Ti4Ga2GeC (P-3m1)

Ti4Ga2GeC was derived from Ti2GaC (P63/mmc) by making a 1 + 1 superlattice of C and Ge (0001) planes.

We optimised the atoms and lattice with plane-wave r2SCAN in VASP, keeping the symmetry. We then ran the hybrid HSE06 (VASP) on the result. For comparison we relaxed it with PBEsol (VASP) and the machine-learned potential SevenNet-0.

Computing times, on virtual CPUs of a shared AMD EPYC server
Method | k-points | One run
r2SCAN (VASP) | 14×14×3 | not given
r2SCAN (GPAW) | 14×14×3 | 2.5 min on 8 CPUs
PBEsol (VASP) | 14×14×3 | not given
MVS (VASP) | 14×14×3 | not given
MS2 (GPAW) | 14×14×3 | 3.3 min on 6 CPUs
HSE06 (VASP) | 14×14×4 | not given
SevenNet-0 | n/a | under 1 s on 1 CPU
One run is the wall time to compute the 8-atom cell from scratch, at fixed geometry with those k-points, plus any analysis of its bands, orbitals and charges, which differs between methods. HSE06 (VASP) takes its exact exchange from every second k-point along each axis.

An atom moved by 0.8 Å as the cell relaxed, so its bonds may not be those that it was built with. The formation energy's elemental references include diamond-cubic C. HSE06 tends to make a metal's bands too wide and its moments too large, so a GGA is often nearer to measurement. The density of states is a broadened average over interpolated bands, and can be 20% or more from the value at the Fermi level itself.

{"space_group": "P-3m1 (No. 164)", "abc_angstrom": [3.016, 3.016, 15.319], "angles": [90, 90, 120], "sites": [["Ge", "1a", 0, 0, 0], ["C", "1b", 0, 0, 0.5], ["Ti", "2d", 0.6667, 0.3333, 0.4238], ["Ti", "2d", 0.6667, 0.3333, 0.1394], ["Ga", "2d", 0.3333, 0.6667, 0.2797]]}

At 0 K, SevenNet-0 finds it unstable, with imaginary vibration in a supercell of 32 atoms (down to 75i cm⁻¹).

Method | Formation energy (eV/atom) | Volume per atom (Å³) | Bulk modulus (GPa) | Density of states within 0.4 eV of E_F (states/eV per atom)
r2SCAN | −0.590 | 15.09 | n/a | 0.61
HSE06 | n/a | n/a | n/a | 0.43
PBEsol | −0.587 | 14.75 | n/a | 0.67
SevenNet-0 | −0.646 | 15.25 | 125 | n/a

It has no band gap in r2SCAN, and the states at the Fermi level are mainly Ti d. It has none in HSE06 either.